SbN2SeS (C2/m)

SbN2SeS was modelled from SbN2Se2 (C2/m) by replacing 50% of the Se by S in an ordered pattern.

How was it computed?
The geometry is from r2SCAN+D3(BJ) (our DFT code, 500 eV cutoff) under symmetry constraints. Values from the hybrid HSE06+D3(BJ) (our DFT code) and rVV10 (our DFT code) follow a separate relaxation.

Computing times, on virtual CPUs of a shared AMD EPYC server
Method | k-points | One run
r2SCAN+D3(BJ) (our DFT code) | 8×5×8 | 1.9 min on 1 CPU
rVV10 (our DFT code) | 8×5×8 | 78 s on 1 CPU
SCAN+rVV10 (VASP) | 8×5×8 | not given
r2SCAN+D3(BJ)+SOC (our DFT code) | 8×5×8 | 78 s on 4 CPUs
HSE12s (our DFT code) | 8×5×8 | 61 s on 12 CPUs
HSE06+D3(BJ) (our DFT code) | 8×5×8 | 47 s on 12 CPUs
One run is the wall time to compute the 10-atom cell from scratch, at fixed geometry with those k-points, plus any analysis of its bands, orbitals and charges, which differs between methods.

The formation energy's elemental references include the S8 molecule. HSE06+D3(BJ) (our DFT code): In tests on layered crystals, this functional made a layer's own lattice about 1% too small, and put the layers about 3% too close. HSE06+D3(BJ) tends to make a metal's bands too wide and its moments too large, so a GGA is often nearer to measurement. The density of states is a broadened average over interpolated bands, and can be 20% or more from the value at the Fermi level itself.

Where are the atoms?
data_SbN2SeS
_symmetry_space_group_name_H-M 'C2/m'
_symmetry_Int_Tables_number 12
_cell_length_a 19.903
_cell_length_b 3.758
_cell_length_c 6.559
_cell_angle_alpha 90
_cell_angle_beta 100.87
_cell_angle_gamma 90
loop_
_atom_site_label
_atom_site_fract_x
_atom_site_fract_y
_atom_site_fract_z
N1 0.2626 0 0.3161
N2 0.2249 0 0.1715
S1 0.5767 0 0.2151
Se1 0.086 0 0.7121
Sb1 0 0 0
Sb2 0 0.5 0.5

What is known of its stability?
At 0 K, r2SCAN+D3(BJ) finds no imaginary vibration at the zone centre.

What does the calculation predict?
Property | r2SCAN+D3(BJ) | HSE06+D3(BJ) | rVV10
Formation energy (eV/atom) | −0.115 | −0.076 | −0.096
Volume per atom (Å³) | 24.09 | 23.38 | 24.63
Bulk modulus (GPa) | n/a | n/a | 17
Density of states within 0.4 eV of E_F (states/eV per atom) | 0.32 | 0.27 | 0.36
Shear modulus (GPa) | n/a | n/a | 7

It has no band gap in r2SCAN+D3(BJ), and the states at the Fermi level are mainly S p, Se p and Sb s. It has none in HSE12s or HSE06+D3(BJ) either.